Relaxed structures: TaMoCN

In TaMoCN, every Mo atom was replaced by Ti, V or Nb. Each began in the structure of TaMoCN, and the atoms and the lattice relaxed within its symmetry.

TaMoCN (Imm2), relaxed in PBEsol (our DFT code):
{"group": "Imm2", "cell": {"a": 2.858, "b": 2.879, "c": 10.136}, "sites": [["C", "2b", 0, 0.5, 0.1683], ["Mo", "2b", 0, 0.5, 0.7505], ["N", "2a", 0, 0, 0.4185], ["Ta", "2a", 0, 0, 0.9998]]}

TaMoCN (Imm2), relaxed in rMS-RPBEl (VASP):
{"group": "Imm2", "cell": {"a": 2.876, "b": 2.894, "c": 10.198}, "sites": [["C", "2b", 0, 0.5, 0.1679], ["Mo", "2b", 0, 0.5, 0.7502], ["N", "2a", 0, 0, 0.4189], ["Ta", "2a", 0, 0, 0.0001]]}

TaMoCN (Imm2), relaxed in LDA (SIESTA):
{"group": "Imm2", "cell": {"a": 2.845, "b": 2.864, "c": 10.09}, "sites": [["C", "2b", 0, 0.5, 0.1679], ["Mo", "2b", 0, 0.5, 0.7505], ["N", "2a", 0, 0, 0.4188], ["Ta", "2a", 0, 0, 0.9999]]}

TaTiCN (Imm2), relaxed in PBEsol (our DFT code):
{"group": "Imm2", "cell": {"a": 2.83, "b": 2.878, "c": 10.298}, "sites": [["C", "2b", 0, 0.5, 0.1635], ["N", "2a", 0, 0, 0.4139], ["Ta", "2a", 0, 0, 0.0069], ["Ti", "2b", 0, 0.5, 0.7528]]}

TaVCN (Imm2), relaxed in PBEsol (our DFT code):
{"group": "Imm2", "cell": {"a": 2.778, "b": 2.842, "c": 9.963}, "sites": [["C", "2b", 0, 0.5, 0.171], ["N", "2a", 0, 0, 0.4115], ["Ta", "2a", 0, 0, 0.0032], ["V", "2b", 0, 0.5, 0.7514]]}

TaNbCN (Imm2), relaxed in r2SCAN (our DFT code):
{"group": "Imm2", "cell": {"a": 2.908, "b": 2.915, "c": 10.505}, "sites": [["C", "2b", 0, 0.5, 0.162], ["N", "2a", 0, 0, 0.4199], ["Nb", "2b", 0, 0.5, 0.7511], ["Ta", "2a", 0, 0, 0.0041]]}

TaNbCN (Imm2), relaxed in PBEsol (our DFT code):
{"group": "Imm2", "cell": {"a": 2.892, "b": 2.899, "c": 10.432}, "sites": [["C", "2b", 0, 0.5, 0.1625], ["N", "2a", 0, 0, 0.4196], ["Nb", "2b", 0, 0.5, 0.7515], ["Ta", "2a", 0, 0, 0.0035]]}

TaNbCN (Imm2), relaxed in rMS-RPBEl (VASP):
{"group": "Imm2", "cell": {"a": 2.909, "b": 2.916, "c": 10.492}, "sites": [["C", "2b", 0, 0.5, 0.1623], ["N", "2a", 0, 0, 0.4196], ["Nb", "2b", 0, 0.5, 0.7512], ["Ta", "2a", 0, 0, 0.004]]}

TaNbCN (Imm2), relaxed in LDA (SIESTA):
{"group": "Imm2", "cell": {"a": 2.878, "b": 2.882, "c": 10.384}, "sites": [["C", "2b", 0, 0.5, 0.1622], ["N", "2a", 0, 0, 0.4199], ["Nb", "2b", 0, 0.5, 0.7516], ["Ta", "2a", 0, 0, 0.0034]]}

TaNbCN (Imm2), held on the lattice of TaMoCN, relaxed in r2SCAN (our DFT code):
{"group": "Imm2", "cell": {"a": 2.875, "b": 2.889, "c": 10.201}, "sites": [["C", "2b", 0, 0.5, 0.1627], ["N", "2a", 0, 0, 0.4193], ["Nb", "2b", 0, 0.5, 0.7517], ["Ta", "2a", 0, 0, 0.0034]]}

TaNbCN (Imm2), held on the lattice of TaMoCN, relaxed in PBEsol (our DFT code):
{"group": "Imm2", "cell": {"a": 2.858, "b": 2.879, "c": 10.136}, "sites": [["C", "2b", 0, 0.5, 0.1631], ["N", "2a", 0, 0, 0.4191], ["Nb", "2b", 0, 0.5, 0.7519], ["Ta", "2a", 0, 0, 0.003]]}
